Crystal record: YInSc4N6 (Cmmm)

This crystal was derived from YSc2N3 (I4/mmm; itself made from ScN by substitution) by replacing 50% of the Y by In in an ordered pattern.

Structure relaxed by LDA in the program VASP. Also run on that structure: all-electron PBE (FLEUR). Relaxed separately: the machine-learned potential PET-MAD-S 1.6.

Computing times, on virtual CPUs of a shared server
Method | k-points | One run
LDA (VASP) | 7×7×7 | not given
PBE (FLEUR) | 7×7×7 | 8.3 min on 4 CPUs
PET-MAD-S 1.6 | n/a | under 1 s on 1 CPU
One run is the wall time to compute the 12-atom cell from scratch, at fixed geometry with those k-points, plus any analysis of its bands, orbitals and charges, which differs between methods.

Band gap (eV): LDA gives 0.17, PBE gives 0.31
Formation energy (eV/atom): LDA gives −1.836, PET-MAD-S 1.6 gives −1.765
Volume per atom (Å³): LDA gives 11.73, PET-MAD-S 1.6 gives 12.16
Bulk modulus (GPa): PET-MAD-S 1.6 gives 181

At 0 K, PET-MAD-S 1.6 finds no imaginary vibration in a supercell of 48 atoms. Its LDA energy of mixing from YSc2N3 and InSc2N3 in the I4/mmm structure is +8 meV/atom.

data_YInSc4N6
_symmetry_space_group_name_H-M 'Cmmm'
_symmetry_Int_Tables_number 65
_cell_length_a 4.545
_cell_length_b 13.627
_cell_length_c 4.545
_cell_angle_alpha 90
_cell_angle_beta 90
_cell_angle_gamma 90
loop_
_atom_site_label
_atom_site_fract_x
_atom_site_fract_y
_atom_site_fract_z
N1 0 0.5 0
N2 0 0 0.5
N3 0 0.3285 0.5
N4 0 0.1724 0
Sc1 0 0.1692 0.5
Sc2 0 0.3302 0
In1 0 0 0
Y1 0 0.5 0.5

Y has 6 N at 2.27 to 2.34 Å; Sc has 6 N at 2.15 to 2.31 Å; In has 6 N at 2.27 to 2.35 Å.